Monoclinic Zr2Si2SO7 from first principles

Zr2Si2SO7 was derived from HfSiO4 (I41/amd) by replacing 12.5% of the O by S in an ordered pattern, then replacing Hf by Zr.

The geometry is from r2SCAN (VASP, 520 eV cutoff) under symmetry constraints. Single-point runs followed with the hybrid PBE0@PBE (GPAW). Values from PBE (GPAW) follow a separate relaxation.

Computing times, on virtual CPUs of a shared server
Method | k-points | One run
r2SCAN (VASP) | 5×5×5 | not given
r2SCAN (GPAW) | 5×5×5 | 5.5 min on 8 CPUs
PBE (GPAW) | 5×5×5 | 3.8 min on 4 CPUs
SCAN (GPAW) | 5×5×5 | 9.5 min on 8 CPUs
PBE0@PBE (GPAW) | 3×3×3 | 3 min on 4 CPUs
One run is the wall time to compute the 12-atom cell from scratch, at fixed geometry with those k-points, plus any analysis of its bands, orbitals and charges, which differs between methods.

The PBE0@PBE k-mesh misses a band edge, which was reached by a step of 0.12 eV along the r2SCAN bands. The formation energy's elemental references include the S8 molecule. In r2SCAN, the conduction edge lies off the points of symmetry and was only roughly located, which at times puts the electron mass 10% or more off.

Method | Band gap (eV) | Formation energy (eV/atom) | Volume per atom (Å³) | Harmonic-mean electron mass (m_e)
r2SCAN | 3.28 | −3.048 | 12.35 | 1.823
PBE0@PBE | 5.22 | n/a | n/a | n/a
PBE | 2.84 | −2.710 | 12.74 | 2.067

In r2SCAN the gap is indirect; the valence edge is mainly S p and O p; the conduction edge is mainly Zr d.

At 0 K, the machine-learned potential SevenNet-l3i5 finds no imaginary vibration at the zone centre.

data_Zr2Si2SO7
_symmetry_space_group_name_H-M 'Cm'
_symmetry_Int_Tables_number 8
_cell_length_a 9.301
_cell_length_b 6.609
_cell_length_c 6.099
_cell_angle_alpha 90
_cell_angle_beta 127.74
_cell_angle_gamma 90
loop_
_atom_site_label
_atom_site_fract_x
_atom_site_fract_y
_atom_site_fract_z
S1 0.1905 0 0.8653
O1 0.0138 0.3175 0.9502
O2 0.811 0 0.4914
O3 0.4789 0.3175 0.2874
O4 0.3517 0 0.4308
O5 0.6851 0 0.7534
Si1 0.5094 0 0.7627
Si2 0.9724 0 0.46
Zr1 0.9699 0 0.9783
Zr2 0.5247 0 0.2827